Relaxed structures from a DFT study of Bi on Hf's site in HfO2 (P21/c)

They can include metastable forms and reference structures, such as a clean host or a free molecule. Learned potentials proposed many of the starting structures, and made any amorphous part.

A periodic cell (BiHf23O48, charge +1), relaxed in r2SCAN:
72
Lattice="5.9776 -5.1817 -5.2301 5.9776 5.1817 -5.2301 3.3847 0 10.4407" pbc="T T T"
O 8.479 0.865 -7.036
Hf 10.167 -0.232 -6.745
Hf 7.288 -2.788 -6.345
Hf 7.311 2.363 -6.329
O 9.021 -1.737 -6.029
O 10.839 1.258 -5.363
O 11.335 -1.256 -5.123
O 6.214 -1.245 -5.12
O 6.196 3.927 -5.124
O 8.031 -3.406 -4.435
O 8.035 1.739 -4.42
Hf 9.781 2.769 -4.167
Hf 9.795 -2.363 -4.133
Hf 6.871 0.216 -3.703
Hf 11.989 0.216 -3.723
O 8.6 -0.86 -3.436
O 5.29 -3.846 -2.73
O 5.294 1.333 -2.726
O 10.417 1.327 -2.748
O 5.782 -1.336 -2.503
O 10.914 -1.334 -2.515
O 5.789 3.827 -2.5
O 7.632 -4.31 -1.778
O 2.487 0.871 -1.798
O 7.613 0.86 -1.812
O 12.719 0.864 -1.828
Hf 14.424 -0.214 -1.568
Hf 4.21 -0.207 -1.524
Hf 9.339 -0.213 -1.542
Hf 6.436 -2.768 -1.072
Hf 6.455 2.352 -1.074
O 3.038 -1.72 -0.806
O 8.164 -1.721 -0.819
O 8.167 3.454 -0.821
O 4.868 1.252 -0.108
O 9.984 1.258 -0.133
O 5.361 -1.262 0.11
O 10.476 -1.256 0.096
O 7.173 -3.445 0.798
O 7.181 1.721 0.807
O 12.294 1.724 0.79
Hf 8.897 -2.363 1.075
Hf 8.903 2.799 1.077
Bi 0.906 0.194 1.546
Hf 6.003 0.213 1.527
Hf 11.121 0.214 1.501
O 7.72 -0.866 1.797
O 12.842 -0.875 1.799
O 2.697 -0.849 1.811
O 7.729 4.319 1.78
O 9.538 -3.839 2.48
O 4.435 1.34 2.505
O 9.556 1.329 2.479
O 4.919 -1.339 2.73
O 10.038 -1.326 2.706
O 10.03 3.843 2.72
O 6.741 0.865 3.417
Hf 3.404 -0.225 3.745
Hf 8.465 -0.205 3.682
Hf 5.578 -2.816 4.129
Hf 5.572 2.377 4.128
O 7.295 -1.724 4.404
O 7.306 3.444 4.402
O 9.106 -3.916 5.068
O 4.001 1.255 5.112
O 9.118 1.269 5.094
O 4.501 -1.257 5.343
O 6.298 1.722 6.026
Hf 8.014 -2.341 6.289
Hf 8 2.776 6.302
Hf 5.13 0.215 6.758
O 6.854 -0.858 7.024

A periodic cell (BiHf23O48, charge -1), relaxed in r2SCAN:
72
Lattice="5.9776 -5.1817 -5.2301 5.9776 5.1817 -5.2301 3.3847 0 10.4407" pbc="T T T"
O 8.445 0.826 -7.017
Hf 10.198 -0.214 -6.76
Hf 7.308 -2.793 -6.326
Hf 7.293 2.367 -6.321
O 9.036 -1.706 -6.062
O 10.854 1.226 -5.305
O 6.121 3.789 -5.258
O 6.231 -1.253 -5.114
O 11.359 -1.256 -5.103
O 8.068 -3.304 -4.456
O 8.029 1.751 -4.403
Hf 9.788 -2.352 -4.153
Hf 9.804 2.761 -4.147
Hf 6.875 0.205 -3.707
Hf 11.988 0.211 -3.696
O 8.628 -0.823 -3.434
O 5.294 1.276 -2.741
O 10.411 1.33 -2.713
O 5.181 -3.757 -2.612
O 5.829 -1.327 -2.503
O 10.904 -1.33 -2.496
O 5.668 3.709 -2.439
O 2.499 0.849 -1.79
O 12.712 0.846 -1.805
O 7.61 0.853 -1.794
O 7.663 -4.313 -1.647
Hf 14.443 -0.227 -1.552
Hf 4.227 -0.234 -1.531
Hf 9.333 -0.216 -1.525
Hf 6.434 -2.809 -1.069
Hf 6.433 2.341 -1.073
O 3.044 -1.737 -0.799
O 8.167 -1.726 -0.812
O 8.165 3.431 -0.816
O 4.87 1.239 -0.111
O 9.981 1.254 -0.113
O 5.366 -1.266 0.107
O 10.467 -1.255 0.112
O 7.172 1.724 0.833
O 12.287 1.735 0.815
O 7.153 -3.416 0.86
Hf 8.901 -2.376 1.083
Hf 8.899 2.794 1.077
Bi 0.956 0.165 1.531
Hf 6 0.198 1.543
Hf 11.125 0.213 1.518
O 7.744 -0.848 1.79
O 12.844 -0.849 1.759
O 7.737 4.322 1.781
O 2.827 -0.897 1.871
O 9.567 -3.856 2.454
O 4.442 1.341 2.504
O 9.538 1.336 2.49
O 10.032 -1.336 2.713
O 10.055 3.84 2.681
O 5.04 -1.352 2.753
O 6.746 0.864 3.428
Hf 3.399 -0.236 3.744
Hf 8.464 -0.221 3.697
Hf 5.596 -2.817 4.144
Hf 5.564 2.374 4.133
O 7.288 -1.708 4.423
O 7.226 3.474 4.399
O 9.031 -3.841 4.971
O 9.114 1.218 5.103
O 4.019 1.254 5.125
O 4.499 -1.262 5.338
O 6.312 1.712 6.03
Hf 8.056 -2.387 6.307
Hf 8.014 2.781 6.292
Hf 5.148 0.202 6.752
O 6.873 -0.88 7.029

A periodic cell (BiHf23O48, atomic moments summing to 0.9 μB), relaxed in r2SCAN:
72
Lattice="5.9776 -5.1817 -5.2301 5.9776 5.1817 -5.2301 3.3847 0 10.4407" pbc="T T T"
O 8.46 0.848 -7.029
Hf 10.185 -0.217 -6.758
Hf 7.297 -2.782 -6.344
Hf 7.301 2.37 -6.329
O 9.032 -1.718 -6.053
O 10.848 1.245 -5.336
O 6.151 3.854 -5.207
O 6.221 -1.241 -5.122
O 11.348 -1.25 -5.115
O 8.053 -3.333 -4.452
O 8.031 1.753 -4.415
Hf 9.796 2.766 -4.162
Hf 9.792 -2.351 -4.147
Hf 6.872 0.217 -3.709
Hf 11.988 0.217 -3.713
O 8.616 -0.832 -3.44
O 5.231 -3.79 -2.667
O 5.292 1.307 -2.737
O 10.415 1.335 -2.733
O 5.806 -1.323 -2.506
O 10.911 -1.323 -2.506
O 5.723 3.765 -2.471
O 2.49 0.864 -1.796
O 7.612 0.865 -1.81
O 12.717 0.862 -1.821
O 7.655 -4.3 -1.709
Hf 14.433 -0.215 -1.568
Hf 4.217 -0.214 -1.53
Hf 9.335 -0.207 -1.537
Hf 6.434 -2.783 -1.074
Hf 6.443 2.353 -1.079
O 3.042 -1.726 -0.809
O 8.164 -1.714 -0.818
O 8.168 3.45 -0.823
O 4.869 1.252 -0.114
O 9.982 1.261 -0.127
O 5.362 -1.257 0.106
O 10.471 -1.249 0.101
O 7.163 -3.425 0.825
O 7.177 1.726 0.816
O 12.29 1.737 0.801
Hf 8.897 -2.362 1.075
Hf 8.901 2.801 1.072
Bi 0.932 0.183 1.534
Hf 6.002 0.213 1.531
Hf 11.124 0.221 1.506
O 2.781 -0.868 1.838
O 7.729 -0.853 1.792
O 12.844 -0.853 1.772
O 7.732 4.323 1.775
O 9.551 -3.841 2.462
O 9.546 1.338 2.481
O 4.442 1.35 2.501
O 4.98 -1.339 2.741
O 10.035 -1.324 2.703
O 10.042 3.843 2.694
O 6.744 0.872 3.419
Hf 3.407 -0.224 3.745
Hf 8.463 -0.207 3.686
Hf 5.587 -2.812 4.136
Hf 5.566 2.383 4.128
O 7.289 -1.709 4.409
O 7.266 3.463 4.394
O 9.064 -3.867 5.007
O 9.114 1.248 5.095
O 4.009 1.261 5.116
O 4.501 -1.256 5.34
O 6.303 1.722 6.027
Hf 8.036 -2.358 6.296
Hf 8.006 2.783 6.295
Hf 5.138 0.213 6.752
O 6.864 -0.862 7.023

A periodic cell (BiHf47O96, charge +1), relaxed in r2SCAN:
144
Lattice="-4.249 10.3634 -5.2171 -4.249 -10.3634 -5.2171 -6.8419 0 10.4537" pbc="T T T"
Bi -7.595 0.193 -8.888
O -8.69 -1.349 -7.702
O -6.862 -4.312 -7.014
O -6.841 0.877 -6.981
Hf -10.291 -0.223 -6.71
Hf -8.025 -2.819 -6.276
Hf -8.045 2.41 -6.264
O -6.311 -1.713 -6.022
O -6.321 3.465 -6.013
O -4.5 -9.099 -5.36
O -4.491 -3.922 -5.333
O -9.61 1.26 -5.331
O -4.494 1.26 -5.321
O -4.493 6.45 -5.333
O -9.127 -1.258 -5.095
O -7.293 -3.459 -4.399
O -7.297 1.732 -4.399
O -7.311 6.902 -4.404
Hf -5.597 -7.524 -4.141
Hf -10.693 -2.376 -4.115
Hf -5.573 -2.373 -4.125
Hf -5.577 2.82 -4.119
Hf -5.616 7.964 -4.125
Hf -8.481 -4.965 -3.684
Hf -3.352 -4.967 -3.691
Hf -8.469 0.214 -3.685
Hf -3.361 0.227 -3.687
Hf -8.482 5.394 -3.675
Hf -3.359 5.405 -3.688
O -6.756 -6.039 -3.412
O -11.867 -0.868 -3.399
O -6.748 -0.866 -3.412
O -6.755 4.32 -3.405
O -4.934 -9.024 -2.716
O -10.04 -3.845 -2.712
O -4.926 -3.847 -2.721
O -10.039 1.331 -2.714
O -4.929 1.344 -2.715
O -4.932 6.525 -2.712
O -4.451 -6.523 -2.485
O -9.555 -1.332 -2.483
O -4.439 -1.333 -2.487
O -9.557 3.845 -2.478
O -4.443 3.855 -2.486
O -7.732 -4.314 -1.793
O -2.618 -4.315 -1.798
O -12.85 0.868 -1.783
O -7.73 0.864 -1.794
O -2.62 0.874 -1.803
O -7.735 6.054 -1.789
Hf -6.018 -5.393 -1.513
Hf -11.125 -0.211 -1.509
Hf -6.009 -0.215 -1.517
Hf -6.017 4.968 -1.511
Hf -8.894 -2.801 -1.077
Hf -3.798 -2.81 -1.087
Hf -8.899 2.37 -1.074
Hf -3.799 2.38 -1.078
Hf -8.913 7.555 -1.072
O -7.184 -6.905 -0.795
O -12.302 -1.719 -0.786
O -7.178 -1.723 -0.798
O -2.062 -1.732 -0.805
O -7.183 3.456 -0.797
O -2.071 3.463 -0.807
O -7.19 8.638 -0.79
O -10.469 -3.923 -0.104
O -5.363 -3.927 -0.109
O -10.473 1.259 -0.097
O -5.358 1.256 -0.107
O -10.473 6.436 -0.098
O -5.356 6.439 -0.103
O -9.984 -6.436 0.127
O -4.876 -6.439 0.128
O -9.983 -1.258 0.127
O -4.867 -1.256 0.124
O -9.982 3.924 0.136
O -4.875 3.926 0.123
O -8.165 -8.643 0.821
O -8.161 -3.456 0.819
O -13.275 -3.444 0.828
O -8.163 1.722 0.821
O -3.046 1.726 0.812
O -13.281 1.77 0.812
O -8.163 6.907 0.822
Hf -6.45 -7.562 1.1
Hf -11.528 -2.409 1.079
Hf -6.44 -2.372 1.097
Hf -11.521 2.821 1.116
Hf -6.443 2.804 1.096
Hf -9.324 -4.968 1.535
Hf -9.333 0.217 1.539
Hf -4.223 0.218 1.53
Hf -9.326 5.399 1.536
O -7.615 -6.055 1.82
O -12.647 -0.856 1.834
O -7.617 -0.867 1.815
O -2.497 -0.868 1.82
O -12.723 4.312 1.825
O -7.61 4.315 1.815
O -10.896 -3.853 2.504
O -5.797 -3.849 2.508
O -10.903 1.34 2.52
O -5.787 1.333 2.504
O -10.897 6.513 2.511
O -10.418 -6.513 2.733
O -10.423 -1.338 2.747
O -5.304 -1.333 2.737
O -5.303 3.846 2.734
O -10.412 3.852 2.742
O -10.425 9.024 2.748
O -8.593 -4.323 3.432
O -8.599 0.864 3.435
O -3.48 0.87 3.428
O -8.585 6.047 3.431
Hf -11.984 -5.39 3.708
Hf -6.874 -5.401 3.713
Hf -6.876 -0.216 3.709
Hf -11.987 4.971 3.713
Hf -6.866 4.961 3.703
Hf -11.931 -0.22 3.76
Hf -9.768 -7.972 4.119
Hf -4.658 2.378 4.146
Hf -9.752 7.541 4.138
Hf -9.757 -2.818 4.152
Hf -9.76 2.381 4.153
O -8.045 -6.912 4.438
O -8.045 -1.729 4.426
O -8.044 3.46 4.423
O -6.223 1.258 5.115
O -10.855 -6.433 5.347
O -10.872 9.103 5.342
O -10.84 -1.251 5.358
O -5.74 -1.257 5.351
O -10.851 3.935 5.356
O -9.024 -3.462 6.044
O -9.028 1.73 6.044
Hf -7.306 -2.378 6.319
Hf -7.31 2.813 6.313
Hf -5.089 0.214 6.756
O -8.486 -0.865 7.031
O -8.482 4.324 7.034
O -6.661 1.34 7.721
Hf -7.759 -0.214 8.902

A periodic cell (BiHf47O96, charge -1), relaxed in r2SCAN:
144
Lattice="-4.249 10.3634 -5.2171 -4.249 -10.3634 -5.2171 -6.8419 0 10.4537" pbc="T T T"
Bi -7.552 0.17 -8.909
O -8.819 -1.464 -7.641
O -6.861 -4.314 -7.026
O -6.809 0.892 -6.872
Hf -10.268 -0.214 -6.727
Hf -8.045 -2.836 -6.287
Hf -8.054 2.376 -6.274
O -6.322 -1.732 -6.023
O -6.325 3.474 -6.008
O -4.576 -9.013 -5.463
O -4.489 -3.915 -5.338
O -9.615 1.239 -5.276
O -4.468 1.261 -5.31
O -4.497 6.393 -5.336
O -9.125 -1.262 -5.069
O -7.297 -3.468 -4.392
O -7.319 1.754 -4.358
O -7.317 6.895 -4.413
Hf -5.565 -7.563 -4.133
Hf -10.689 -2.37 -4.118
Hf -5.582 -2.375 -4.134
Hf -5.58 2.808 -4.126
Hf -5.611 7.966 -4.143
Hf -8.466 -4.977 -3.685
Hf -3.349 -4.961 -3.694
Hf -8.479 0.217 -3.675
Hf -3.357 0.225 -3.689
Hf -8.474 5.391 -3.687
Hf -3.357 5.392 -3.704
O -6.747 -6.056 -3.41
O -11.856 -0.867 -3.393
O -6.756 -0.865 -3.416
O -6.755 4.316 -3.409
O -10.03 -3.849 -2.719
O -4.931 -3.845 -2.729
O -10.047 1.335 -2.691
O -4.94 1.33 -2.722
O -4.935 6.459 -2.74
O -5.055 -8.933 -2.601
O -4.409 -6.488 -2.495
O -9.558 -1.338 -2.47
O -4.454 -1.336 -2.5
O -9.545 3.842 -2.488
O -4.443 3.832 -2.494
O -7.727 -4.327 -1.793
O -2.613 -4.305 -1.802
O -12.847 0.86 -1.779
O -7.737 0.851 -1.777
O -2.63 0.872 -1.814
O -7.728 6.049 -1.794
Hf -6.004 -5.41 -1.525
Hf -11.129 -0.221 -1.497
Hf -6.008 -0.217 -1.523
Hf -6.008 4.96 -1.526
Hf -8.891 -2.814 -1.082
Hf -3.808 -2.81 -1.094
Hf -8.901 2.367 -1.071
Hf -3.788 2.375 -1.081
Hf -8.896 7.559 -1.074
O -7.175 -6.917 -0.803
O -12.306 -1.723 -0.782
O -7.178 -1.734 -0.81
O -2.156 -1.691 -0.81
O -7.18 3.446 -0.807
O -2.099 3.493 -0.802
O -7.196 8.645 -0.781
O -10.451 -3.944 -0.115
O -5.372 -3.937 -0.114
O -10.465 1.252 -0.091
O -5.36 1.254 -0.116
O -10.462 6.443 -0.102
O -5.361 6.431 -0.11
O -9.975 -6.443 0.125
O -4.877 -6.441 0.122
O -9.973 -1.268 0.128
O -4.887 -1.256 0.118
O -9.956 3.938 0.122
O -4.876 3.926 0.118
O -8.158 -8.636 0.822
O -8.16 -3.455 0.816
O -13.278 -3.45 0.825
O -8.161 1.724 0.823
O -3.055 1.733 0.812
O -13.239 1.879 0.779
O -8.156 6.904 0.822
Hf -6.438 -7.565 1.099
Hf -11.513 -2.413 1.092
Hf -6.439 -2.374 1.089
Hf -11.525 2.833 1.09
Hf -6.439 2.802 1.087
Hf -9.318 -4.974 1.533
Hf -9.335 0.209 1.549
Hf -4.219 0.216 1.522
Hf -9.322 5.402 1.542
O -7.597 -6.039 1.796
O -7.598 -0.859 1.801
O -2.509 -0.856 1.794
O -7.604 4.313 1.806
O -12.696 4.355 1.806
O -12.511 -0.89 1.876
O -10.888 -3.859 2.506
O -5.781 -3.845 2.496
O -10.885 1.348 2.525
O -5.792 1.338 2.49
O -10.89 6.525 2.51
O -10.411 -6.509 2.732
O -5.3 -1.342 2.725
O -5.297 3.841 2.73
O -10.401 3.858 2.746
O -10.403 9.033 2.699
O -10.308 -1.349 2.773
O -8.574 -4.309 3.419
O -3.514 0.838 3.436
O -8.576 0.87 3.433
O -8.578 6.038 3.429
Hf -11.988 -5.397 3.713
Hf -6.852 -5.389 3.697
Hf -6.86 -0.216 3.697
Hf -11.99 4.956 3.711
Hf -6.865 4.958 3.697
Hf -11.941 -0.23 3.756
Hf -9.758 -7.969 4.131
Hf -4.647 2.369 4.137
Hf -9.779 7.553 4.138
Hf -9.741 -2.815 4.151
Hf -9.757 2.376 4.152
O -8.01 -6.88 4.386
O -8.022 -1.725 4.426
O -8.034 3.455 4.419
O -6.211 1.257 5.097
O -10.96 8.966 5.202
O -10.852 -6.412 5.34
O -5.722 -1.252 5.332
O -10.846 -1.256 5.361
O -10.838 3.906 5.352
O -9.013 -3.45 6.045
O -9.006 1.718 6.04
Hf -7.29 -2.368 6.312
Hf -7.296 2.806 6.313
Hf -5.081 0.214 6.747
O -8.482 -0.869 7.03
O -8.474 4.31 7.034
O -6.637 1.331 7.682
Hf -7.748 -0.223 8.912

A periodic cell (BiHf47O96, atomic moments summing to 0.9 μB), relaxed in r2SCAN:
144
Lattice="-4.249 10.3634 -5.2171 -4.249 -10.3634 -5.2171 -6.8419 0 10.4537" pbc="T T T"
Bi -7.57 0.186 -8.898
O -8.757 -1.408 -7.67
O -6.864 -4.314 -7.02
O -6.824 0.882 -6.925
Hf -10.277 -0.218 -6.717
Hf -8.037 -2.825 -6.283
Hf -8.05 2.391 -6.27
O -6.315 -1.723 -6.024
O -6.322 3.469 -6.012
O -4.539 -9.051 -5.417
O -4.488 -3.917 -5.337
O -9.612 1.25 -5.3
O -4.48 1.261 -5.317
O -4.494 6.422 -5.334
O -9.125 -1.258 -5.08
O -7.296 -3.461 -4.396
O -7.309 1.741 -4.379
O -7.316 6.898 -4.408
Hf -5.579 -7.546 -4.137
Hf -10.689 -2.373 -4.116
Hf -5.577 -2.374 -4.13
Hf -5.58 2.812 -4.123
Hf -5.613 7.964 -4.131
Hf -8.473 -4.97 -3.686
Hf -3.348 -4.964 -3.694
Hf -8.473 0.215 -3.678
Hf -3.357 0.226 -3.688
Hf -8.479 5.392 -3.682
Hf -3.356 5.396 -3.697
O -6.751 -6.047 -3.412
O -11.86 -0.866 -3.398
O -6.751 -0.865 -3.414
O -6.756 4.316 -3.408
O -4.994 -8.979 -2.655
O -10.035 -3.847 -2.715
O -4.928 -3.845 -2.726
O -10.043 1.333 -2.703
O -4.934 1.336 -2.718
O -4.933 6.486 -2.727
O -4.429 -6.505 -2.49
O -9.555 -1.335 -2.477
O -4.447 -1.333 -2.493
O -9.549 3.841 -2.483
O -4.443 3.843 -2.492
O -7.729 -4.32 -1.793
O -2.616 -4.312 -1.8
O -12.847 0.862 -1.782
O -7.733 0.859 -1.785
O -2.628 0.871 -1.808
O -7.732 6.048 -1.791
Hf -6.009 -5.402 -1.521
Hf -11.125 -0.216 -1.505
Hf -6.009 -0.215 -1.519
Hf -6.011 4.962 -1.519
Hf -8.892 -2.806 -1.08
Hf -3.803 -2.81 -1.091
Hf -8.899 2.368 -1.073
Hf -3.793 2.378 -1.08
Hf -8.903 7.556 -1.074
O -7.178 -6.912 -0.799
O -12.302 -1.719 -0.783
O -7.178 -1.727 -0.804
O -2.107 -1.717 -0.812
O -7.182 3.451 -0.802
O -2.084 3.476 -0.807
O -7.192 8.639 -0.786
O -10.458 -3.933 -0.11
O -5.368 -3.932 -0.112
O -10.468 1.254 -0.095
O -5.359 1.254 -0.111
O -10.465 6.439 -0.101
O -5.359 6.435 -0.107
O -9.977 -6.44 0.124
O -4.876 -6.442 0.125
O -9.976 -1.262 0.127
O -4.876 -1.256 0.12
O -9.965 3.933 0.128
O -4.876 3.926 0.121
O -8.16 -8.64 0.821
O -8.159 -3.455 0.817
O -13.277 -3.443 0.831
O -8.161 1.721 0.821
O -3.053 1.73 0.811
O -13.259 1.835 0.795
O -8.158 6.907 0.822
Hf -6.443 -7.564 1.1
Hf -11.516 -2.413 1.086
Hf -6.439 -2.373 1.092
Hf -11.52 2.829 1.102
Hf -6.441 2.802 1.09
Hf -9.32 -4.971 1.532
Hf -9.332 0.213 1.542
Hf -4.22 0.216 1.526
Hf -9.324 5.402 1.54
O -7.605 -6.047 1.807
O -7.607 -0.863 1.807
O -2.503 -0.861 1.806
O -12.706 4.336 1.815
O -7.605 4.314 1.809
O -12.57 -0.871 1.853
O -10.89 -3.856 2.505
O -5.788 -3.846 2.501
O -10.892 1.344 2.521
O -5.789 1.335 2.497
O -10.893 6.52 2.509
O -10.415 -6.51 2.73
O -5.301 -1.338 2.731
O -5.299 3.843 2.73
O -10.404 3.856 2.744
O -10.413 9.028 2.722
O -10.365 -1.344 2.761
O -8.581 -4.317 3.424
O -8.588 0.866 3.433
O -3.497 0.854 3.432
O -8.58 6.044 3.432
Hf -11.987 -5.393 3.71
Hf -6.86 -5.396 3.704
Hf -6.867 -0.216 3.701
Hf -11.987 4.964 3.712
Hf -6.864 4.959 3.7
Hf -11.931 -0.226 3.76
Hf -9.762 -7.969 4.121
Hf -4.652 2.372 4.141
Hf -9.765 7.548 4.139
Hf -9.747 -2.817 4.15
Hf -9.757 2.379 4.15
O -8.024 -6.895 4.41
O -8.031 -1.727 4.423
O -8.037 3.456 4.418
O -6.216 1.256 5.104
O -10.852 -6.421 5.342
O -5.729 -1.254 5.339
O -10.919 9.034 5.271
O -10.84 -1.255 5.36
O -10.846 3.919 5.354
O -9.016 -3.456 6.043
O -9.017 1.726 6.041
Hf -7.296 -2.372 6.314
Hf -7.301 2.809 6.309
Hf -5.083 0.214 6.749
O -8.482 -0.865 7.026
O -8.475 4.317 7.032
O -6.645 1.335 7.698
Hf -7.753 -0.217 8.906

A periodic cell (BiHf23O48, charge +1), relaxed in HSE06:
72
Lattice="5.9776 -5.1817 -5.2301 5.9776 5.1817 -5.2301 3.3847 0 10.4407" pbc="T T T"
O 8.481 0.869 -7.037
Hf 10.168 -0.233 -6.745
Hf 7.285 -2.791 -6.34
Hf 7.312 2.369 -6.324
O 9.019 -1.741 -6.025
O 10.839 1.26 -5.364
O 11.327 -1.26 -5.124
O 6.213 -1.247 -5.121
O 6.214 3.956 -5.1
O 8.018 -3.44 -4.427
O 8.034 1.739 -4.419
Hf 9.774 2.774 -4.167
Hf 9.784 -2.373 -4.131
Hf 6.871 0.213 -3.703
Hf 11.989 0.213 -3.724
O 8.596 -0.867 -3.433
O 5.315 -3.866 -2.747
O 5.298 1.337 -2.723
O 10.418 1.328 -2.749
O 5.777 -1.338 -2.506
O 10.909 -1.336 -2.518
O 5.804 3.846 -2.511
O 7.622 -4.316 -1.802
O 2.487 0.872 -1.799
O 7.611 0.861 -1.814
O 12.719 0.866 -1.831
Hf 14.425 -0.21 -1.564
Hf 4.209 -0.204 -1.525
Hf 9.337 -0.212 -1.544
Hf 6.437 -2.77 -1.078
Hf 6.456 2.36 -1.077
O 3.04 -1.717 -0.805
O 8.164 -1.723 -0.819
O 8.167 3.458 -0.82
O 4.871 1.253 -0.107
O 9.985 1.258 -0.132
O 5.358 -1.262 0.106
O 10.473 -1.255 0.095
O 7.173 -3.449 0.791
O 7.179 1.721 0.803
O 12.296 1.722 0.787
Hf 8.897 -2.366 1.074
Hf 8.902 2.799 1.077
Hf 6.002 0.21 1.528
Hf 11.122 0.213 1.502
Bi 0.917 0.195 1.552
O 7.721 -0.867 1.8
O 12.843 -0.874 1.802
O 2.666 -0.84 1.803
O 7.729 4.317 1.784
O 9.54 -3.839 2.484
O 4.437 1.338 2.507
O 9.56 1.331 2.483
O 4.908 -1.339 2.725
O 10.038 -1.327 2.705
O 10.028 3.844 2.724
O 6.742 0.866 3.415
Hf 3.4 -0.22 3.74
Hf 8.466 -0.203 3.684
Hf 5.576 -2.813 4.128
Hf 5.574 2.38 4.13
O 7.296 -1.724 4.405
O 7.313 3.446 4.407
O 9.117 -3.927 5.086
O 4.004 1.257 5.113
O 9.121 1.274 5.098
O 4.498 -1.257 5.341
O 6.302 1.724 6.027
Hf 8.017 -2.347 6.287
Hf 8.006 2.781 6.303
Hf 5.13 0.215 6.757
O 6.855 -0.86 7.025

A periodic cell (BiHf23O48, charge -1), relaxed in HSE06:
72
Lattice="5.9776 -5.1817 -5.2301 5.9776 5.1817 -5.2301 3.3847 0 10.4407" pbc="T T T"
O 8.445 0.825 -7.017
Hf 10.2 -0.215 -6.76
Hf 7.307 -2.796 -6.321
Hf 7.292 2.368 -6.322
O 9.036 -1.71 -6.057
O 10.855 1.227 -5.303
O 6.128 3.796 -5.252
O 6.229 -1.255 -5.115
O 11.355 -1.259 -5.101
O 8.064 -3.323 -4.447
O 8.026 1.754 -4.404
Hf 9.784 -2.354 -4.152
Hf 9.798 2.763 -4.146
Hf 6.872 0.205 -3.707
Hf 11.987 0.209 -3.696
O 8.625 -0.825 -3.432
O 5.296 1.277 -2.74
O 10.412 1.332 -2.711
O 5.192 -3.764 -2.615
O 5.828 -1.328 -2.503
O 10.901 -1.33 -2.497
O 5.678 3.72 -2.443
O 2.497 0.848 -1.789
O 12.713 0.847 -1.808
O 7.61 0.856 -1.798
O 7.66 -4.312 -1.667
Hf 4.227 -0.232 -1.534
Hf 9.332 -0.216 -1.526
Hf 14.445 -0.225 -1.548
Hf 6.434 -2.811 -1.071
Hf 6.43 2.343 -1.075
O 3.043 -1.735 -0.799
O 8.165 -1.726 -0.811
O 8.164 3.432 -0.818
O 4.869 1.239 -0.11
O 9.983 1.254 -0.113
O 5.362 -1.268 0.105
O 10.464 -1.256 0.112
O 7.171 1.723 0.829
O 12.286 1.734 0.813
O 7.152 -3.418 0.856
Hf 8.9 -2.379 1.083
Hf 8.899 2.793 1.075
Bi 0.967 0.167 1.538
Hf 6.001 0.197 1.541
Hf 11.125 0.212 1.519
O 7.744 -0.851 1.792
O 12.848 -0.847 1.762
O 7.738 4.321 1.786
O 2.815 -0.883 1.859
O 9.569 -3.859 2.458
O 4.445 1.341 2.503
O 9.54 1.336 2.491
O 5.033 -1.35 2.75
O 10.033 -1.34 2.712
O 10.053 3.84 2.679
O 6.749 0.867 3.424
Hf 3.397 -0.233 3.739
Hf 8.466 -0.222 3.697
Hf 5.598 -2.815 4.144
Hf 5.565 2.376 4.133
O 7.287 -1.705 4.427
O 7.228 3.476 4.405
O 9.041 -3.848 4.985
O 9.114 1.219 5.104
O 4.021 1.254 5.124
O 4.494 -1.261 5.333
O 6.314 1.713 6.03
Hf 8.057 -2.392 6.309
Hf 8.019 2.784 6.295
Hf 5.148 0.201 6.752
O 6.873 -0.883 7.03

A periodic cell (BiHf23O48, net moment 1 μB), relaxed in HSE06:
72
Lattice="5.9776 -5.1817 -5.2301 5.9776 5.1817 -5.2301 3.3847 0 10.4407" pbc="T T T"
O 8.465 0.843 -7.023
Hf 10.188 -0.226 -6.751
Hf 7.299 -2.795 -6.332
Hf 7.304 2.366 -6.321
O 9.035 -1.73 -6.04
O 10.851 1.24 -5.331
O 6.17 3.868 -5.175
O 6.224 -1.252 -5.117
O 11.344 -1.261 -5.109
O 8.042 -3.37 -4.434
O 8.03 1.745 -4.407
Hf 9.791 2.762 -4.155
Hf 9.789 -2.366 -4.139
Hf 6.874 0.205 -3.702
Hf 11.99 0.209 -3.708
O 8.616 -0.846 -3.431
O 5.258 -3.818 -2.675
O 5.298 1.301 -2.73
O 10.418 1.326 -2.727
O 5.806 -1.336 -2.5
O 10.909 -1.335 -2.503
O 5.74 3.772 -2.471
O 2.493 0.855 -1.789
O 7.612 0.855 -1.803
O 12.719 0.853 -1.816
O 7.645 -4.318 -1.727
Hf 14.44 -0.222 -1.556
Hf 4.221 -0.223 -1.526
Hf 9.336 -0.215 -1.532
Hf 6.438 -2.793 -1.071
Hf 6.445 2.346 -1.073
O 3.046 -1.734 -0.8
O 8.169 -1.728 -0.813
O 8.17 3.441 -0.816
O 4.872 1.243 -0.106
O 9.987 1.252 -0.118
O 5.364 -1.268 0.111
O 10.473 -1.258 0.106
O 7.166 -3.436 0.828
O 7.178 1.72 0.821
O 12.295 1.725 0.803
Hf 8.901 -2.374 1.079
Hf 8.903 2.793 1.081
Bi 0.954 0.179 1.549
Hf 6.003 0.204 1.537
Hf 11.126 0.21 1.515
O 2.755 -0.865 1.834
O 7.734 -0.862 1.8
O 12.848 -0.863 1.784
O 7.735 4.318 1.785
O 9.557 -3.851 2.472
O 4.443 1.338 2.509
O 9.553 1.329 2.49
O 4.971 -1.346 2.743
O 10.036 -1.336 2.712
O 10.042 3.837 2.704
O 6.747 0.862 3.423
Hf 3.406 -0.23 3.745
Hf 8.467 -0.214 3.696
Hf 5.588 -2.818 4.14
Hf 5.573 2.374 4.135
O 7.293 -1.719 4.418
O 7.276 3.455 4.406
O 9.075 -3.882 5.029
O 9.121 1.246 5.103
O 4.014 1.251 5.122
O 4.499 -1.263 5.342
O 6.308 1.715 6.033
Hf 8.043 -2.371 6.303
Hf 8.014 2.777 6.302
Hf 5.144 0.204 6.759
O 6.867 -0.874 7.031
